Crystal record: Pt5Ge2Si3 (C2/m)

This crystal was derived from Co5Ge2Si3 (C2/m; itself made from CoSi by substitution) by replacing Co by Pt.

The DFT code relaxed the cell in PBEsol, with the DFT code's soft PAW datasets, plane waves to 420 eV, Gaussian smearing of 0.1 eV. A copy was also relaxed with the machine-learned potential MACE-MPA-0 and r2SCAN.

Computing times, on virtual CPUs of a shared Intel Xeon (Granite Rapids) server
Method | k-points | One run
PBEsol | 8×8×7 | 3 min on 2 CPUs
r2SCAN | 8×8×7 | 2.5 min on 2 CPUs
MACE-MPA-0 | n/a | under 1 s on 1 CPU
One run is the wall time to compute the 10-atom cell from scratch, at fixed geometry with those k-points, plus any analysis of its bands, orbitals and charges, which differs between methods.

An atom moved by 1.4 Å as the cell relaxed, so its bonds may not be those that it was built with. The cell's proportions changed by 44% as it relaxed. A machine-learned potential finds that this structure, once disturbed, distorts and gains at least 100 meV per atom. The density of states is a broadened average over interpolated bands, and can be 20% or more from the value at the Fermi level itself.

Property | Method and value
Formation energy (eV/atom) | PBEsol gives −0.411, MACE-MPA-0 gives −0.384, r2SCAN gives −0.372
Volume per atom (Å³) | PBEsol gives 16.07, MACE-MPA-0 gives 16.47, r2SCAN gives 16.40
Density of states at E_F (states/eV per atom) | PBEsol gives 0.36, r2SCAN gives 0.34
Highest phonon at Γ (cm⁻¹) | PBEsol gives 387, MACE-MPA-0 gives 358

It has no band gap in PBEsol.

At 0 K, PBEsol finds it unstable, with imaginary vibration at the zone centre (down to 59i cm⁻¹).

{"space_group": "C2/m (No. 12)", "abc_angstrom": [13.099, 3.844, 6.846], "angles": [90, 111.23, 90], "sites": [["Si", "4i", 0.1332, 0, 0.0536], ["Si", "2d", 0, 0.5, 0.5], ["Pt", "4i", 0.3278, 0, 0.1414], ["Pt", "4i", 0.0286, 0, 0.3087], ["Pt", "2b", 0, 0.5, 0], ["Ge", "4i", 0.3069, 0, 0.4896]]}